Relaxed structures: HfFe4Pd

Shear strain was applied to HfFe4Pd between [110] and [001]. The strain is the decrease of the right angle between them, in hundredths of a radian. Only the atoms relaxed in the strained cells.

HfFe4Pd (F-43m), +2.25% shear strain between [110] and [001], spin-polarized, relaxed in r2SCAN:
{"group": "Cm", "cell": {"a": 8.36, "b": 4.879, "c": 4.879, "beta": 124.4}, "sites": [["Fe", "2a", 0.3746, 0, 0.1237], ["Fe", "2a", 0.3751, 0, 0.6249], ["Fe", "4b", 0.1252, 0.2497, 0.6252], ["Hf", "2a", 0, 0, 0.0007], ["Pd", "2a", 0.2501, 0.5, 0.2504]]}

HfFe4Pd (F-43m), +2.25% shear strain between [110] and [001], spin-polarized, relaxed in PBEsol:
{"group": "Cm", "cell": {"a": 8.191, "b": 4.78, "c": 4.78, "beta": 124.4}, "sites": [["Fe", "2a", 0.3744, 0, 0.123], ["Fe", "2a", 0.3747, 0, 0.6249], ["Fe", "4b", 0.1254, 0.2492, 0.6251], ["Hf", "2a", 0, 0, 0.0007], ["Pd", "2a", 0.25, 0.5, 0.251]]}

HfFe4Pd (F-43m), +2.25% shear strain between [110] and [001], spin-polarized, relaxed in r2SCAN+rVV10:
{"group": "Cm", "cell": {"a": 8.329, "b": 4.86, "c": 4.861, "beta": 124.4}, "sites": [["Fe", "2a", 0.3746, 0, 0.1237], ["Fe", "2a", 0.375, 0, 0.6249], ["Fe", "4b", 0.1252, 0.2496, 0.6252], ["Hf", "2a", 0, 0, 0.0007], ["Pd", "2a", 0.2501, 0.5, 0.2504]]}

HfFe4Pd (F-43m), +2.25% shear strain between [110] and [001], spin-polarized, relaxed in HSE06:
{"group": "Cm", "cell": {"a": 8.486, "b": 4.952, "c": 4.952, "beta": 124.4}, "sites": [["Fe", "2a", 0.3759, 0, 0.128], ["Fe", "2a", 0.376, 0, 0.6251], ["Fe", "4b", 0.1244, 0.2516, 0.625], ["Hf", "2a", 0.4997, 0.5, 0.9985], ["Pd", "2a", 0.2497, 0.5, 0.2483]]}

HfFe4Pd (F-43m), +4.5% shear strain between [110] and [001], spin-polarized, relaxed in r2SCAN:
{"group": "Cm", "cell": {"a": 8.271, "b": 4.879, "c": 4.88, "beta": 123.54}, "sites": [["Fe", "2a", 0.3742, 0, 0.1228], ["Fe", "2a", 0.3752, 0, 0.6244], ["Fe", "4b", 0.1252, 0.2496, 0.6252], ["Hf", "2a", 0, 0, 0.0014], ["Pd", "2a", 0.2502, 0.5, 0.251]]}

HfFe4Pd (F-43m), +4.5% shear strain between [110] and [001], spin-polarized, relaxed in PBEsol:
{"group": "Cm", "cell": {"a": 8.103, "b": 4.78, "c": 4.781, "beta": 123.54}, "sites": [["Fe", "2a", 0.3742, 0, 0.1223], ["Fe", "2a", 0.3749, 0, 0.6244], ["Fe", "4b", 0.1254, 0.2492, 0.6249], ["Hf", "2a", 0, 0, 0.0015], ["Pd", "2a", 0.2501, 0.5, 0.2521]]}

HfFe4Pd (F-43m), +4.5% shear strain between [110] and [001], spin-polarized, relaxed in r2SCAN+rVV10:
{"group": "Cm", "cell": {"a": 8.24, "b": 4.86, "c": 4.861, "beta": 123.54}, "sites": [["Fe", "2a", 0.3743, 0, 0.1229], ["Fe", "2a", 0.3752, 0, 0.6244], ["Fe", "4b", 0.1252, 0.2496, 0.6251], ["Hf", "2a", 0, 0, 0.0014], ["Pd", "2a", 0.2502, 0.5, 0.2511]]}

HfFe4Pd (F-43m), +4.5% shear strain between [110] and [001], spin-polarized, relaxed in HSE06:
{"group": "Cm", "cell": {"a": 8.395, "b": 4.952, "c": 4.953, "beta": 123.54}, "sites": [["Fe", "2a", 0.3759, 0, 0.1273], ["Fe", "2a", 0.3761, 0, 0.6249], ["Fe", "4b", 0.1249, 0.2514, 0.6256], ["Hf", "2a", 0.4991, 0.5, 0.9989], ["Pd", "2a", 0.2491, 0.5, 0.2478]]}

HfFe4Pd (F-43m), +6.75% shear strain between [110] and [001], spin-polarized, relaxed in r2SCAN:
{"group": "Cm", "cell": {"a": 8.182, "b": 4.879, "c": 4.881, "beta": 122.67}, "sites": [["Fe", "2a", 0.374, 0, 0.1219], ["Fe", "2a", 0.3752, 0, 0.6238], ["Fe", "4b", 0.1252, 0.2495, 0.6251], ["Hf", "2a", 0, 0, 0.0022], ["Pd", "2a", 0.2504, 0.5, 0.2519]]}

HfFe4Pd (F-43m), +6.75% shear strain between [110] and [001], spin-polarized, relaxed in PBEsol:
{"group": "Cm", "cell": {"a": 8.016, "b": 4.78, "c": 4.783, "beta": 122.67}, "sites": [["Fe", "2a", 0.374, 0, 0.1217], ["Fe", "2a", 0.3749, 0, 0.6237], ["Fe", "4b", 0.1253, 0.2492, 0.6246], ["Hf", "2a", 0.0001, 0, 0.0021], ["Pd", "2a", 0.2503, 0.5, 0.2533]]}

HfFe4Pd (F-43m), +6.75% shear strain between [110] and [001], spin-polarized, relaxed in r2SCAN+rVV10:
{"group": "Cm", "cell": {"a": 8.151, "b": 4.86, "c": 4.863, "beta": 122.67}, "sites": [["Fe", "2a", 0.374, 0, 0.122], ["Fe", "2a", 0.3752, 0, 0.6238], ["Fe", "4b", 0.1252, 0.2495, 0.6251], ["Hf", "2a", 0, 0, 0.0022], ["Pd", "2a", 0.2503, 0.5, 0.2519]]}

HfFe4Pd (F-43m), +6.75% shear strain between [110] and [001], spin-polarized, relaxed in HSE06:
{"group": "Cm", "cell": {"a": 8.304, "b": 4.952, "c": 4.955, "beta": 122.67}, "sites": [["Fe", "2a", 0.3755, 0, 0.1255], ["Fe", "2a", 0.376, 0, 0.6238], ["Fe", "4b", 0.1256, 0.2512, 0.6266], ["Hf", "2a", 0.4988, 0.5, 0.0003], ["Pd", "2a", 0.2485, 0.5, 0.2472]]}
